Computed properties of Ru6Rh4CuNi (P3m1)

Ru6Rh4CuNi was built from Ru3Co2Ni (P3m1; itself made from Co by substitution) by making a 1 + 1 superlattice of Ni and Cu (0001) planes, then replacing Co by Rh.

Our DFT code relaxed the cell in r2SCAN, with our DFT code's soft PAW datasets, plane waves to 500 eV, Gaussian smearing of 0.1 eV. That geometry also served for the hybrid HSE06 (our DFT code). A copy was also relaxed with the machine-learned potential PET-OMat-S.

Computing times, on virtual CPUs of a shared AMD EPYC server
Method | k-points | One run
r2SCAN (our DFT code) | 15×15×2 | 2.7 min on 1 CPU
r2SCAN (VASP) | 15×15×2 | not given
r2SCAN+rVV10 (our DFT code) | 15×15×2 | 2.6 min on 2 CPUs
HSE06 (our DFT code) | 14×14×2 | 92 s on 16 CPUs
HISS (our DFT code) | 14×14×2 | 86 s on 16 CPUs
PET-OMat-S | n/a | under 1 s on 1 CPU
One run is the wall time to compute the 12-atom cell from scratch, at fixed geometry with those k-points, plus any analysis of its bands, orbitals and charges, which differs between methods.

The properties listed below are for a state with no moment on Ni. HSE06 tends to make a metal's bands too wide and its moments too large, so a GGA is often nearer to measurement. The density of states is a broadened average over interpolated bands, and can be 20% or more from the value at the Fermi level itself.

data_Ru6Rh4CuNi
_symmetry_space_group_name_H-M 'P3m1'
_symmetry_Int_Tables_number 156
_cell_length_a 2.689
_cell_length_b 2.689
_cell_length_c 25.427
_cell_angle_alpha 90
_cell_angle_beta 90
_cell_angle_gamma 120
loop_
_atom_site_label
_atom_site_fract_x
_atom_site_fract_y
_atom_site_fract_z
Rh1 0.6667 0.3333 0.1228
Rh2 0.6667 0.3333 0.6266
Rh3 0 0 0.2094
Rh4 0 0 0.7134
Cu1 0.6667 0.3333 0.2927
Ni1 0.6667 0.3333 0.7933
Ru1 0 0 0.038
Ru2 0 0 0.5413
Ru3 0 0 0.3769
Ru4 0 0 0.8724
Ru5 0.6667 0.3333 0.4585
Ru6 0.6667 0.3333 0.9549

Property | r2SCAN | HSE06 | PET-OMat-S
Formation energy (eV/atom) | 0.057 | n/a | 0.048
Volume per atom (Å³) | 13.27 | n/a | 13.58
Bulk modulus (GPa) | n/a | n/a | 248
Density of states within 0.4 eV of E_F (states/eV per atom) | 1.10 | 0.83 | n/a

It has no band gap in r2SCAN, and the states at the Fermi level are mainly Rh d and Ru d. It has none in HSE06 or HISS either.

At 0 K, PET-OMat-S finds no imaginary vibration at the zone centre. In r2SCAN it is unstable against its elements.